Relaxed structures: Al4GaN5

One point defect at a time was put into Al4GaN5: N vacancy (site 2 of 3); Ga-on-Al antisite (site 2 of 2). The perfect cell has 40 atoms. Its lattice was held, and the atoms relaxed.

A neutral N vacancy (site 2 of 3) in Al4GaN5 (R-3m), 40-atom cell, spin-polarized, relaxed in PBEsol (VASP):
{"group": "R3m", "cell": {"a": 5.772, "c": 35.369}, "sites": [["Al", "3a", 0, 0, 0.0989], ["Al", "3a", 0, 0, 0.3005], ["Al", "3a", 0, 0, 0.6996], ["Al", "3a", 0, 0, 0.901], ["Al", "9b", 0, 0.5, 0.0989], ["Al", "9b", 0.0009, 0.5004, 0.6997], ["Al", "9b", 0.0031, 0.5016, 0.9011], ["Al", "9b", 0.1678, 0.3357, 0.6336], ["Ga", "3a", 0, 0, 0.5001], ["Ga", "9b", 0.1668, 0.3337, 0.8332], ["N", "3a", 0, 0, 0.2023], ["N", "3a", 0, 0, 0.3988], ["N", "3a", 0, 0, 0.7977], ["N", "3a", 0, 0, 0.9999], ["N", "9b", 0.0018, 0.5009, 0.2029], ["N", "9b", 0.1667, 0.3334, 0.7323], ["N", "9b", 0.1667, 0.3334, 0.9343], ["N", "9b", 0.1668, 0.3337, 0.1311], ["N", "9b", 0.1673, 0.3347, 0.333]]}

A neutral Ga-on-Al antisite (site 2 of 2) in Al4GaN5 (R-3m), 40-atom cell, relaxed in PBEsol (VASP):
{"group": "R3m", "cell": {"a": 5.772, "c": 35.369}, "sites": [["Al", "3a", 0, 0, 0.0988], ["Al", "3a", 0, 0, 0.3009], ["Al", "3a", 0, 0, 0.6997], ["Al", "9b", 0.0001, 0.5001, 0.9011], ["Al", "9b", 0.0001, 0.5001, 0.6997], ["Al", "9b", 0.0004, 0.5002, 0.3006], ["Al", "9b", 0.1668, 0.3336, 0.4321], ["Ga", "3a", 0, 0, 0.4993], ["Ga", "3a", 0, 0, 0.9011], ["Ga", "9b", 0.1669, 0.3337, 0.8332], ["N", "3a", 0, 0, 0.0001], ["N", "3a", 0, 0, 0.2021], ["N", "3a", 0, 0, 0.3993], ["N", "3a", 0, 0, 0.6008], ["N", "3a", 0, 0, 0.7979], ["N", "9b", 0.0006, 0.5003, 0.7978], ["N", "9b", 0.0051, 0.5025, 0.2013], ["N", "9b", 0.1667, 0.3333, 0.7326], ["N", "9b", 0.1669, 0.3338, 0.3336], ["N", "9b", 0.1691, 0.3383, 0.9347]]}
